Relaxed structures: Ta2S5

The crystal structure of Ta2S5 was changed from Pmm2 to I4/mmm, Pbam or Pmmn. The composition was held, and the atoms and the lattice relaxed within each structure's symmetry.

Ta2S5 (Pmmn), relaxed in PBE (GPAW):
{"group": "Pmmn", "origin": 2, "cell": {"a": 4.606, "b": 14.526, "c": 6.598}, "sites": [["S", "2a", 0.25, 0.25, 0.052], ["S", "4e", 0.25, 0.1141, 0.5812], ["S", "4e", 0.25, 0.5708, 0.9769], ["Ta", "4e", 0.25, 0.101, 0.9053]]}
